Relaxed structures: Fe2Ni3Al5

Films of Fe2Ni3Al5 with (010) faces were cut to different thicknesses. Each has the bulk's composition, and bare surfaces. Indices refer to the conventional cell of the ordered crystal (C2/m). On the cubic axes of the simpler crystal in which Fe and Ni aren't told apart, (010) is of the type {110}. The in-plane lattice was held at the bulk's, and all atoms relaxed.

The (010) surface of Fe2Ni3Al5 (C2/m), 4.0 Å film, relaxed in PBEsol (VASP) (doubtful):
20
Lattice="11.8864 -0.0028 0 -0.4325 4.9204 0 0 0 14.9792" pbc="T T F"
Al 5.727 2.459 6.112
Al 3.477 0.532 6.404
Al 10.515 1.723 6.359
Al 0.939 3.194 6.359
Al 7.977 4.386 6.404
Ni 5.943 -0.001 6.553
Ni 8.072 1.908 6.625
Ni 3.382 3.01 6.625
Fe 0.906 0.717 6.728
Fe 10.548 4.2 6.728
Fe 4.821 1.741 8.251
Fe 6.633 3.176 8.251
Ni 9.541 0.548 8.354
Ni -0.216 2.46 8.426
Ni 1.913 4.369 8.354
Al 7.099 0.733 8.62
Al 2.25 1.927 8.576
Al 9.204 2.99 8.576
Al 4.355 4.185 8.62
Al 0 0 8.867

The (010) surface of Fe2Ni3Al5 (C2/m), 5.9 Å film, relaxed in PBEsol (VASP) (doubtful):
30
Lattice="11.8864 -0.0028 0 -0.4325 4.9204 0 0 0 16.9585" pbc="T T F"
Al 3.517 0.539 6.394
Al 10.56 1.413 6.369
Al 0.894 3.504 6.369
Al 7.937 4.379 6.394
Al 5.727 2.459 6.469
Ni 5.943 -0.001 6.571
Fe 1.086 1.036 6.559
Ni 8.171 1.933 6.591
Ni 3.283 2.985 6.591
Fe 10.368 3.881 6.559
Al 0 0 8.479
Ni 9.435 0.407 8.479
Al 7.017 0.964 8.479
Fe 4.596 1.493 8.479
Al 2.175 2.009 8.479
Ni -0.216 2.46 8.479
Al 9.279 2.908 8.479
Fe 6.858 3.425 8.479
Al 4.437 3.953 8.479
Ni 2.019 4.511 8.479
Ni 5.943 -0.001 10.388
Fe 1.086 1.036 10.4
Ni 8.171 1.933 10.368
Ni 3.283 2.985 10.368
Fe 10.368 3.881 10.4
Al 5.727 2.459 10.489
Al 3.517 0.539 10.564
Al 10.56 1.413 10.589
Al 0.894 3.504 10.589
Al 7.937 4.379 10.564

The (010) surface of Fe2Ni3Al5 (C2/m), 7.9 Å film, relaxed in PBEsol (VASP) (doubtful):
40
Lattice="11.8864 -0.0028 0 -0.4325 4.9204 0 0 0 18.9377" pbc="T T F"
Al 3.526 0.51 6.387
Al 10.566 1.44 6.355
Al 0.888 3.478 6.355
Al 7.928 4.407 6.387
Al 5.727 2.459 6.454
Ni 5.943 -0.001 6.565
Fe 1.089 1.008 6.569
Ni 8.178 1.969 6.58
Ni 3.276 2.949 6.58
Fe 10.365 3.91 6.569
Al 0 0 8.474
Ni 9.423 0.451 8.495
Al 7.018 0.983 8.467
Fe 4.617 1.481 8.49
Al 2.189 1.97 8.469
Ni -0.216 2.46 8.477
Al 9.265 2.948 8.469
Fe 6.837 3.437 8.49
Al 4.436 3.935 8.467
Ni 2.031 4.467 8.495
Fe 1.11 0.978 10.448
Ni 8.19 2.005 10.443
Ni 3.264 2.912 10.443
Fe 10.344 3.939 10.448
Ni 5.943 -0.001 10.461
Al 3.538 0.489 10.469
Al 10.596 1.473 10.47
Al 5.727 2.459 10.463
Al 0.858 3.444 10.47
Al 7.916 4.429 10.469
Ni 9.435 0.487 12.358
Fe 4.638 1.451 12.369
Ni -0.216 2.46 12.372
Fe 6.816 3.466 12.369
Ni 2.019 4.43 12.358
Al 0 0 12.484
Al 7.048 1.016 12.583
Al 2.201 1.949 12.551
Al 9.253 2.969 12.551
Al 4.406 3.902 12.583
